Relaxed structures: BN

In BN, a fraction x of the N atoms was replaced by P. Every composition used one cell of 12 atoms with 6 of these sites, and the atoms and the lattice relaxed.

BN (P63/mmc), relaxed in vdW-DF3-opt1 (Quantum ESPRESSO):
{"group": "P6_3/mmc", "cell": {"a": 2.511, "c": 6.475}, "sites": [["B", "2d", "1/3", "2/3", 0.75], ["N", "2c", "1/3", "2/3", 0.25]]}

B3PN2 (Cmcm), unstable to distortion according to a learned potential, relaxed in rVV10 (our DFT code):
{"group": "Cmcm", "cell": {"a": 8.279, "b": 4.774, "c": 6.988}, "sites": [["B", "4c", 0, 0.4351, 0.75], ["B", "8g", 0.1912, 0.0088, 0.75], ["N", "8g", 0.167, 0.3178, 0.75], ["P", "4c", 0, 0.1826, 0.25]]}

B3P2N (Cmcm), relaxed in rVV10 (our DFT code):
{"group": "Cmcm", "cell": {"a": 8.981, "b": 5.178, "c": 7.172}, "sites": [["B", "4c", 0, 0.0354, 0.25], ["B", "8g", 0.1412, 0.4596, 0.25], ["N", "4c", 0, 0.3187, 0.25], ["P", "8g", 0.1665, 0.1819, 0.75]]}

B3P2N (Cmcm), relaxed in vdW-DF3-opt1 (Quantum ESPRESSO):
{"group": "Cmcm", "cell": {"a": 8.961, "b": 5.165, "c": 6.858}, "sites": [["B", "4c", 0, 0.0374, 0.25], ["B", "8g", 0.141, 0.4612, 0.25], ["N", "4c", 0, 0.3206, 0.25], ["P", "8g", 0.1665, 0.1803, 0.75]]}

B6P5N (P-62m), unstable to distortion according to a learned potential, relaxed in rVV10 (our DFT code):
{"group": "P-62m", "cell": {"a": 5.389, "c": 7.724}, "sites": [["B", "1b", 0, 0, 0.5], ["B", "2d", "1/3", "2/3", 0.5], ["B", "3f", 0, 0.7192, 0], ["N", "1a", 0, 0, 0], ["P", "2c", "1/3", "2/3", 0], ["P", "3g", 0, 0.6665, 0.5]]}

BP (P63/mmc), relaxed in rVV10 (our DFT code):
{"group": "P6_3/mmc", "cell": {"a": 3.219, "c": 7.903}, "sites": [["B", "2d", "1/3", "2/3", 0.75], ["P", "2c", "1/3", "2/3", 0.25]]}

BP (P63/mmc), relaxed in LDA (VASP):
{"group": "P6_3/mmc", "cell": {"a": 3.185, "c": 7.85}, "sites": [["B", "2d", "1/3", "2/3", 0.75], ["P", "2c", "1/3", "2/3", 0.25]]}

BP (P63/mmc), relaxed in vdW-DF3-opt1 (Quantum ESPRESSO):
{"group": "P6_3/mmc", "cell": {"a": 3.211, "c": 7.748}, "sites": [["B", "2c", "1/3", "2/3", 0.25], ["P", "2d", "1/3", "2/3", 0.75]]}
